Relaxed structures: In3AlAs2P2

In In3AlAs2P2, every As atom was replaced by N or Sb. Each began in the structure of In3AlAs2P2, and the atoms and the lattice relaxed within its symmetry.

In3AlAs2P2 (Amm2), relaxed in PBE:
{"group": "Amm2", "cell": {"a": 4.217, "b": 8.403, "c": 11.908}, "sites": [["Al", "2a", 0, 0, 0.0044], ["As", "2b", 0.5, 0, 0.3752], ["As", "2b", 0.5, 0, 0.886], ["In", "2a", 0, 0, 0.5046], ["In", "4e", 0.5, 0.2488, 0.7455], ["P", "4d", 0, 0.2385, 0.1194]]}

In3AlP2N2 (Amm2), relaxed in PBE:
{"group": "Amm2", "cell": {"a": 3.727, "b": 7.717, "c": 10.708}, "sites": [["Al", "2a", 0, 0, 0.9736], ["In", "2a", 0, 0, 0.4853], ["In", "4e", 0.5, 0.2481, 0.272], ["N", "2b", 0.5, 0, 0.3754], ["N", "2b", 0.5, 0, 0.8903], ["P", "4d", 0, 0.2339, 0.1157]]}

In3AlSb2P2 (Amm2), held on the lattice of In3AlAs2P2, relaxed in PBE:
{"group": "Amm2", "cell": {"a": 4.217, "b": 8.403, "c": 11.908}, "sites": [["Al", "2a", 0, 0, 0.0133], ["In", "2a", 0, 0, 0.5146], ["In", "4e", 0.5, 0.2475, 0.7361], ["P", "4d", 0, 0.2381, 0.1197], ["Sb", "2b", 0.5, 0, 0.375], ["Sb", "2b", 0.5, 0, 0.8855]]}
